Crystal record: Cs2Pb2Cl5Br (Cmmm)

The starting structure is that of CsPbCl3 (Pm-3m), with 1/6 of the Cl replaced by Br in one ordered arrangement.

PBEsol: plane-wave DFT (Quantum ESPRESSO), gave the structure
PBE0@PBE: hybrid DFT (GPAW), at the PBEsol geometry
PET-OMat-S: machine-learned potential, relaxed for itself

Computing times, on virtual CPUs of a shared server
Method | k-points | One run
PBEsol (Quantum ESPRESSO) | 3×3×4 | 3.9 min on 2 CPUs
r2SCAN (VASP) | 3×3×4 | not given
PBE0@PBE (GPAW) | 2×2×3 | not given
PET-OMat-S | n/a | under 1 s on 1 CPU
One run is the wall time to compute the 10-atom cell from scratch, at fixed geometry with those k-points, plus any analysis of its bands, orbitals and charges, which differs between methods.

A machine-learned potential finds that this structure, once disturbed, distorts and gains at least 11 meV per atom. The PBE0@PBE k-mesh misses a band edge, which was reached by a step of 0.37 eV along the PBEsol bands. Spin-orbit coupling is left out of the properties listed below, though the crystal holds Pb. The formation energy's elemental references include the Br2 molecule. In PBEsol, the conduction edge lies off the points of symmetry and was only roughly located, which at times puts the electron mass 10% or more off.

The crystal is orthorhombic (Cmmm). Its primitive cell in POSCAR format:
Cs2Pb2Cl5Br
1.0
5.7852 5.6307 0
5.7852 -5.6307 0
0 0 -5.597
Cl Br Cs Pb
5 1 2 2
Direct
0 0 0.5
0.5 0 0.5
0.2173 0.2173 0
0 0.5 0.5
0.7827 0.7827 0
0.5 0.5 0.5
0.2282 0.7718 0
0.7718 0.2282 0
0.245 0.245 0.5
0.755 0.755 0.5

Band gap (eV): PBEsol gives 1.89, PBE0@PBE gives 3.29
Formation energy (eV/atom): PBEsol gives −1.535, PET-OMat-S gives −1.656
Volume per atom (Å³): PBEsol gives 36.46, PET-OMat-S gives 38.71
Bulk modulus (GPa): PET-OMat-S gives 21
Harmonic-mean electron mass (m_e): PBEsol gives 0.273
Harmonic-mean hole mass (m_e): PBEsol gives 0.20

In PBEsol the gap is nearly direct; the valence edge is mainly Cl p and Pb s; the conduction edge is mainly Pb p.

At 0 K, PET-OMat-S finds it unstable, with imaginary vibration at the zone centre (down to 36i cm⁻¹).